Computed properties of Rb6Li2Ag4Bi3Sb (Cm)

Rb6Li2Ag4Bi3Sb was derived from Rb3NaAg2Bi2 (Pm) by replacing Na by Li, then replacing 25% of the Bi by Sb in an ordered pattern.

VASP relaxed the cell in HSE06, with PBE PAW potentials (Li_sv, Rb_sv, Ag, Sb_GW, Bi_d), a 520 eV cutoff, Gaussian smearing of 0.02 eV, 25% exact exchange screened at 0.2 1/Å, and energies, forces and stresses corrected to twice the k-points along each axis by r2SCAN's change. A copy was also relaxed with r2SCAN (VASP).

Computing times, on virtual CPUs of a shared Intel Xeon server
Method | k-points | One run
HSE06 (VASP) | 2×2×2 | 11 min on 16 CPUs
r2SCAN (VASP) | 4×3×3 | 5.4 min on 12 CPUs
One run is the wall time to compute the 16-atom cell from scratch, at fixed geometry with those k-points, plus any analysis of its bands, orbitals and charges, which differs between methods. Semilocal runs correct the energies, forces and stresses of HSE06 (VASP) for a coarse k-mesh, and a single run's time leaves them out.

A machine-learned potential finds that this structure, once disturbed, distorts and gains at least 18 meV per atom. Spin-orbit coupling is left out of the properties listed below, though the crystal holds Bi and Sb. The HSE06 k-mesh is coarse, which can put its gap about 0.05 eV off.

Monoclinic, Cm (No. 8), with a = 13.908 Å, b = 12.227 Å, c = 9.171 Å, β = 130.5°
Li 4b (0.0113, 0.2415, 0.647)
Rb 2a (0.9989, 0, 0.978), 2a (0.4930, 0, 0.972), 2a (0.8477, 0, 0.351), 2a (0.3525, 0, 0.355), 4b (0.3559, 0.2478, 0.079)
Ag 4b (0.1781, 0.1238, 0.564), 4b (0.1804, 0.3756, 0.565)
Sb 2a (0.1625, 0, 0.796)
Bi 2a (0.6673, 0, 0.808), 4b (0.2157, 0.2490, 0.352)

Property | Method and value
Band gap (eV) | HSE06 gives 1.09, r2SCAN gives 0.94
Formation energy (eV/atom) | HSE06 gives −0.339, r2SCAN gives −0.368
Volume per atom (Å³) | HSE06 gives 37.04, r2SCAN gives 36.18
Harmonic-mean electron mass (m_e) | r2SCAN gives 0.299

In HSE06 the gap is indirect; the valence edge is mainly Bi p. Local-orbital PBEsol in the program SIESTA disagrees on the band gap, giving 0.55 eV.

At 0 K, the machine-learned potential MACE-MPA-0 finds almost no stiffness against one strain.